CsRhF6 (R-3)

CsRhF6 was derived from KRhF6 (R-3) by replacing K by Cs.

How was it computed?
Our DFT code relaxed the cell in r2SCAN, with our DFT code's soft PAW datasets, plane waves to 500 eV, Gaussian smearing of 0.1 eV. A copy was also relaxed with the hybrid HSE06 (our DFT code).

Computing times, on virtual CPUs of a shared AMD EPYC server
Method | k-points | One run
r2SCAN (our DFT code) | 8×8×8 | 2.2 min on 1 CPU
r2SCAN (our DFT code, second run) | 8×8×8 | 3.9 min on 2 CPUs
r2SCAN+SOC (VASP) | 8×8×8 | not given
HSE06 (our DFT code) | 3×3×3 | 65 s on 1 CPU
HISS (our DFT code) | 3×3×3 | 77 s on 1 CPU
One run is the wall time to compute the 8-atom cell from scratch, at fixed geometry with those k-points, plus any analysis of its bands, orbitals and charges, which differs between methods. Semilocal runs correct the energies, forces and stresses of HSE06 (our DFT code) and HISS (our DFT code) for a coarse k-mesh, and a single run's time leaves them out.

The HSE06 k-mesh is coarse, which can put its gap about 0.05 eV off. Bulk CsRhF6 was computed with parallel spins. At its relaxed geometry under PBEsol, the lower of two antiparallel starts ends within 15 meV per magnetic atom, so the true order is left open.

Where are the atoms?
{"space_group": "R-3 (No. 148, hexagonal axes)", "abc_angstrom": [7.812, 7.812, 7.907], "angles": [90, 90, 120], "sites": [["F", "18f", 0.2149, 0.0463, 0.3643], ["Cs", "3a", 0, 0, 0], ["Rh", "3b", 0, 0, 0.5]]}

What does the calculation predict?
Band gap (eV): r2SCAN gives 0.23, HSE06 gives 1.99
Formation energy (eV/atom): r2SCAN gives −2.087, HSE06 gives −1.954
Spin moment per atom (μB): r2SCAN gives 0.25, HSE06 gives 0.25
Volume per atom (Å³): r2SCAN gives 17.41, HSE06 gives 19.32

The r2SCAN gap is so narrow that the bands may be crossed or inverted. The hybrid HISS in our DFT code disagrees on the band gap, giving 3.07 eV. Local-orbital LDA in the program SIESTA disagrees on the volume per atom, giving 15.03 Å³. PBEsol+DMFT in the program w2dynamics has no result, as its self-consistent loop didn't settle.

What has been measured?
The measured lattice constant a is 7.81 Å (quoted by Mazej et al., 2007), while r2SCAN gives 7.812 Å. The measured lattice constant c is 8.02 Å (quoted by Mazej et al., 2007), while r2SCAN gives 7.907 Å.

What is known of its stability?
At 0 K, r2SCAN finds it unstable, with imaginary vibration at the zone centre (down to 428i cm⁻¹), though PBEsol in our DFT code finds no imaginary vibration at the zone centre.